Be3HgZn3Se7 (R3m)

This crystal was modelled from Cd3HgZn3S7 (R3m; itself made from CdS by substitution) by replacing Cd by Be, then replacing S by Se.

Structure relaxed by HSE06 in the program VASP. Relaxed separately: r2SCAN (VASP) and the machine-learned potential SevenNet-0.

Computing times, on virtual CPUs of a shared Intel Xeon server
Method | k-points | One run
HSE06 (VASP) | 3×3×3 | 5.7 min on 16 CPUs
r2SCAN (VASP) | 8×8×8 | 2.9 min on 16 CPUs
SevenNet-0 | n/a | under 1 s on 1 CPU
One run is the wall time to compute the 14-atom cell from scratch, at fixed geometry with those k-points, plus any analysis of its bands, orbitals and charges, which differs between methods. Semilocal runs correct the energies, forces and stresses of HSE06 (VASP) for a coarse k-mesh, and a single run's time leaves them out.

Spin-orbit coupling is left out of the properties listed below, though the crystal holds Hg. The HSE06 k-mesh is coarse, which can put its gap about 0.1 eV off.

The crystal is trigonal (R3m). Its primitive cell in extended XYZ format, in Å:
14
Lattice="-3.8949 0 0 1.9475 -3.3731 0 1.9475 1.1244 22.6113" pbc="T T T"
Se 0 -2.249 20.154
Se 0 0 17.294
Se 1.947 -1.124 13.381
Se 0 -2.249 10.519
Se 0 0 7.15
Se -1.947 -1.124 4.273
Se 0 -2.249 0.919
Zn 0 -2.249 22.604
Zn 0 0 9.597
Zn 0 -2.249 3.356
Be 0 0 19.493
Be 0 -2.249 12.728
Be -1.947 -1.124 6.479
Hg 1.947 -1.124 15.984

Be has 4 Se at 2.20 to 2.35 Å; Zn has 4 Se at 2.43 to 2.45 Å; Hg has 4 Se at 2.60 Å.

Property | Method and value
Band gap (eV) | HSE06 gives 1.82, r2SCAN gives 1.25
Formation energy (eV/atom) | HSE06 gives −0.745, r2SCAN gives −0.731, SevenNet-0 gives −0.608
Volume per atom (Å³) | HSE06 gives 21.22, r2SCAN gives 21.18, SevenNet-0 gives 21.83
Bulk modulus (GPa) | SevenNet-0 gives 65
Harmonic-mean electron mass (m_e) | r2SCAN gives 0.178
Harmonic-mean hole mass (m_e) | r2SCAN gives 0.52

In HSE06 the gap is direct; the valence edge is mainly Se p.

At 0 K, SevenNet-0 finds no imaginary vibration in a supercell of 56 atoms.